Relaxed structures: RuRh4Pt4

Films of RuRh4Pt4 with (100) faces were cut to different thicknesses. Each has the bulk's composition, and bare surfaces. Indices refer to the conventional cell of the ordered crystal (I4/mmm). The in-plane lattice was held at the bulk's, and all atoms relaxed.

RuRh4Pt4 (I4/mmm), relaxed in PBEsol:
{"group": "I4/mmm", "cell": {"a": 8.158, "c": 3.828}, "sites": [["Pt", "8i", 0, 0.3274, 0], ["Rh", "8h", 0.1617, 0.1617, 0.5], ["Ru", "2a", 0, 0, 0]]}

The (100) surface of RuRh4Pt4 (I4/mmm), 4.1 Å film, relaxed in r2SCAN:
9
Lattice="3.8478 0 0 0 8.2047 0 0 0 15.8164" pbc="T T F"
Pt 0 0 6.566
Rh 0 2.798 6.679
Rh 0 5.406 6.679
Pt 1.924 1.382 7.908
Ru 1.924 4.102 7.908
Pt 1.924 6.823 7.908
Rh 0 2.798 9.137
Rh 0 5.406 9.137
Pt 0 0 9.25

The (100) surface of RuRh4Pt4 (I4/mmm), 4.1 Å film, relaxed in PBEsol:
9
Lattice="3.8281 0 0 0 8.1579 0 0 0 15.8164" pbc="T T F"
Pt 0 0 6.577
Rh 0 2.779 6.678
Rh 0 5.379 6.678
Pt 1.914 1.379 7.908
Ru 1.914 4.079 7.908
Pt 1.914 6.779 7.908
Rh 0 2.779 9.139
Rh 0 5.379 9.139
Pt 0 0 9.239

The (100) surface of RuRh4Pt4 (I4/mmm), 8.2 Å film, relaxed in r2SCAN:
18
Lattice="3.8478 0 0 0 8.2047 0 0 0 19.8954" pbc="T T F"
Pt 0 0 6.668
Rh 0 2.811 6.668
Rh 0 5.394 6.668
Ru 1.924 4.102 7.806
Pt 1.924 1.406 7.897
Pt 1.924 6.798 7.897
Rh 0 2.761 9.203
Rh 0 5.443 9.203
Pt 0 0 9.393
Pt 1.924 4.102 10.503
Rh 1.924 1.341 10.693
Rh 1.924 6.864 10.693
Pt 0 2.696 11.999
Pt 0 5.509 11.999
Ru 0 0 12.089
Rh 1.924 1.291 13.228
Pt 1.924 4.102 13.228
Rh 1.924 6.913 13.228

The (100) surface of RuRh4Pt4 (I4/mmm), 8.2 Å film, relaxed in PBEsol:
18
Lattice="3.8281 0 0 0 8.1579 0 0 0 19.8954" pbc="T T F"
Pt 0 0 6.672
Rh 0 2.79 6.682
Rh 0 5.368 6.682
Ru 1.914 4.079 7.836
Pt 1.914 1.399 7.901
Pt 1.914 6.759 7.901
Rh 0 2.745 9.221
Rh 0 5.413 9.221
Pt 0 0 9.383
Pt 1.914 4.079 10.513
Rh 1.914 1.334 10.674
Rh 1.914 6.824 10.674
Pt 0 2.68 11.994
Pt 0 5.478 11.994
Ru 0 0 12.06
Rh 1.914 1.289 13.214
Pt 1.914 4.079 13.224
Rh 1.914 6.869 13.214

The (100) surface of RuRh4Pt4 (I4/mmm), 12.2 Å film, relaxed in r2SCAN:
27
Lattice="3.8478 0 0 0 8.2047 0 0 0 23.9743" pbc="T T F"
Pt 0 0 6.613
Rh 0 2.814 6.659
Rh 0 5.39 6.659
Ru 1.924 4.102 7.785
Pt 1.924 1.407 7.881
Pt 1.924 6.798 7.881
Rh 0 2.769 9.213
Rh 0 5.436 9.213
Pt 0 0 9.342
Pt 1.924 4.102 10.559
Rh 1.924 1.33 10.681
Rh 1.924 6.875 10.681
Ru 0 0 11.987
Pt 0 2.695 11.987
Pt 0 5.51 11.987
Rh 1.924 1.33 13.293
Rh 1.924 6.875 13.293
Pt 1.924 4.102 13.415
Pt 0 0 14.632
Rh 0 2.769 14.761
Rh 0 5.436 14.761
Pt 1.924 1.407 16.093
Pt 1.924 6.798 16.093
Ru 1.924 4.102 16.19
Rh 0 2.814 17.316
Rh 0 5.39 17.316
Pt 0 0 17.362

The (100) surface of RuRh4Pt4 (I4/mmm), 12.2 Å film, relaxed in PBEsol:
27
Lattice="3.8281 0 0 0 8.1579 0 0 0 23.9743" pbc="T T F"
Pt 0 0 6.64
Rh 0 2.792 6.684
Rh 0 5.366 6.684
Ru 1.914 4.079 7.821
Pt 1.914 1.4 7.9
Pt 1.914 6.758 7.9
Rh 0 2.75 9.242
Rh 0 5.408 9.242
Pt 0 0 9.351
Pt 1.914 4.079 10.571
Rh 1.914 1.325 10.682
Rh 1.914 6.833 10.682
Ru 0 0 11.987
Pt 0 2.68 11.987
Pt 0 5.478 11.987
Rh 1.914 1.325 13.293
Rh 1.914 6.833 13.293
Pt 1.914 4.079 13.403
Pt 0 0 14.623
Rh 0 2.75 14.732
Rh 0 5.408 14.732
Pt 1.914 1.4 16.074
Pt 1.914 6.758 16.074
Ru 1.914 4.079 16.154
Pt 0 0 17.334
Rh 0 2.792 17.29
Rh 0 5.366 17.29

The (100) surface of RuRh4Pt4 (I4/mmm), 16.3 Å film, relaxed in r2SCAN:
36
Lattice="3.8478 0 0 0 8.2047 0 0 0 28.0533" pbc="T T F"
Pt 0 0 6.608
Rh 0 2.811 6.646
Rh 0 5.394 6.646
Ru 1.924 4.102 7.737
Pt 1.924 1.41 7.866
Pt 1.924 6.795 7.866
Rh 0 2.766 9.203
Rh 0 5.438 9.203
Pt 0 0 9.333
Pt 1.924 4.102 10.525
Rh 1.924 1.327 10.678
Rh 1.924 6.877 10.678
Ru 0 0 11.972
Pt 0 2.692 11.969
Pt 0 5.513 11.969
Rh 1.924 1.323 13.307
Rh 1.924 6.882 13.307
Pt 1.924 4.102 13.38
Pt 0 0 14.673
Rh 0 2.78 14.746
Rh 0 5.425 14.746
Pt 1.924 1.41 16.084
Ru 1.924 4.102 16.081
Pt 1.924 6.794 16.084
Rh 0 2.775 17.376
Rh 0 5.43 17.376
Pt 0 0 17.528
Pt 1.924 4.102 18.72
Rh 1.924 1.336 18.85
Rh 1.924 6.869 18.85
Pt 0 2.692 20.187
Pt 0 5.512 20.187
Ru 0 0 20.316
Rh 1.924 1.291 21.407
Pt 1.924 4.102 21.446
Rh 1.924 6.913 21.407

The (100) surface of RuRh4Pt4 (I4/mmm), 16.3 Å film, relaxed in PBEsol:
36
Lattice="3.8281 0 0 0 8.1579 0 0 0 28.0533" pbc="T T F"
Pt 0 0 6.646
Rh 0 2.788 6.685
Rh 0 5.37 6.685
Ru 1.914 4.079 7.796
Pt 1.914 1.403 7.899
Pt 1.914 6.755 7.899
Rh 0 2.749 9.243
Rh 0 5.409 9.243
Pt 0 0 9.354
Pt 1.914 4.079 10.555
Rh 1.914 1.323 10.688
Rh 1.914 6.835 10.688
Ru 0 0 11.983
Pt 0 2.677 11.983
Pt 0 5.481 11.983
Rh 1.914 1.319 13.316
Rh 1.914 6.839 13.316
Pt 1.914 4.079 13.387
Pt 0 0 14.667
Rh 0 2.76 14.738
Rh 0 5.398 14.738
Pt 1.914 1.402 16.07
Ru 1.914 4.079 16.071
Pt 1.914 6.756 16.07
Rh 0 2.756 17.365
Rh 0 5.402 17.365
Pt 0 0 17.498
Pt 1.914 4.079 18.699
Rh 1.914 1.33 18.81
Rh 1.914 6.828 18.81
Pt 0 2.676 20.154
Pt 0 5.482 20.154
Ru 0 0 20.258
Rh 1.914 1.291 21.368
Pt 1.914 4.079 21.407
Rh 1.914 6.867 21.368
